Monoclinic CsRbCu2BrCl3 from first principles

CsRbCu2BrCl3 was built from CsRbLi2Br4 (Amm2) by replacing 75% of the Br by Cl in an ordered pattern, then replacing Li by Cu.

Method
Our DFT code relaxed the cell in HSE06, with our DFT code's soft PAW datasets, plane waves to 420 eV, Gaussian smearing of 0.02 eV. That geometry also served for PBEsol+U (VASP; U = 7 eV on Cu d). A copy was also relaxed with r2SCAN (our DFT code).

Computing times, on virtual CPUs of a shared AMD EPYC server
Method | k-points | One run
HSE06 (our DFT code) | 3×6×6 | 83 s on 4 CPUs
r2SCAN (our DFT code) | 3×6×6 | 91 s on 1 CPU
PBEsol+U (VASP) | 3×6×6 | not given
r2SCAN+rVV10 (VASP) | 3×6×6 | not given
M11 (VASP) | 2×3×3 | not given
HSE06+BSE (VASP) | 3×6×6 | not given
One run is the wall time to compute the 8-atom cell from scratch, at fixed geometry with those k-points, plus any analysis of its bands, orbitals and charges, which differs between methods. The time of a method with +BSE in its name includes its semilocal bands and screening, but not the run whose gap it borrows.

The formation energy's elemental references include the Br2 molecule.

Properties
Band gap (eV): HSE06 gives 3.25, r2SCAN gives 2.01, PBEsol+U gives 2.70
Formation energy (eV/atom): HSE06 gives −1.340, r2SCAN gives −1.374
Volume per atom (Å³): HSE06 gives 29.48, r2SCAN gives 28.40
Harmonic-mean electron mass (m_e): r2SCAN gives 0.381, PBEsol+U gives 0.362

In HSE06 the gap is nearly direct. M11 typically makes a semiconductor's gap 4.2 eV too wide. The hybrid M11 in the program VASP disagrees on the band gap, giving 8.58 eV. Local-orbital PBEsol+D3(BJ) in the program SIESTA disagrees on the volume per atom, giving 25.27 Å³. MS1 in the program VASP has no result, as its relaxation didn't settle in 14 steps. Excitons were added by the Bethe-Salpeter equation (HSE06+BSE, in VASP), on r2SCAN bands moved rigidly to the gap of HSE06. In tests, such excitons' binding energies lay 10 to 90% above those of published calculations. The ions are held still. In a polar crystal their screening weakens the real binding, at times severalfold if it is well under 1 eV. HSE06's gap is often 1 to 3 eV too narrow in a wide-gap crystal, and about 1 eV in a thin film, which puts the excitons too low by as much, and an index up to 15% too high. In HSE06+BSE, the lowest direct exciton's binding energy is 0.87 eV and the lowest bright exciton's energy is 2.40 eV. The binding energy counts from the smallest direct gap, and that exciton is bright.

Stability
At 0 K, HSE06 finds no imaginary vibration at the zone centre.

Structure
The crystal is monoclinic (Cm). Its primitive cell in POSCAR format:
CsRbCu2BrCl3
1.0
7.6686 0 0.0349
0.0337 2.0765 7.4066
0.0337 -2.0765 7.4066
Cu Cl Br Rb Cs
2 3 1 1 1
Direct
0.0176 0.2634 0.2634
0.496 0.4715 0.4715
0.0353 0.6871 0.6871
0.5022 0.0491 0.0491
0.2521 0.37 0.37
0.7376 0.3522 0.3522
0.467 0.733 0.733
0.9922 0.9992 0.9992